Relaxed structures: SnGeO4

In SnGeO4, a fraction x of the Ge atoms was replaced by Si. Every composition used one cell of 12 atoms with 2 of these sites, and the atoms and the lattice relaxed.

Sn2SiGeO8 (Immm), relaxed in SCAN (VASP):
{"group": "Immm", "cell": {"a": 5.996, "b": 6.349, "c": 6.474}, "sites": [["Ge", "2c", 0, 0, 0.5], ["O", "4g", 0, 0.2156, 0], ["O", "4h", 0, 0.2896, 0.5], ["O", "8m", 0.2368, 0.5, 0.18], ["Si", "2d", 0, 0.5, 0], ["Sn", "4e", 0.2493, 0, 0]]}
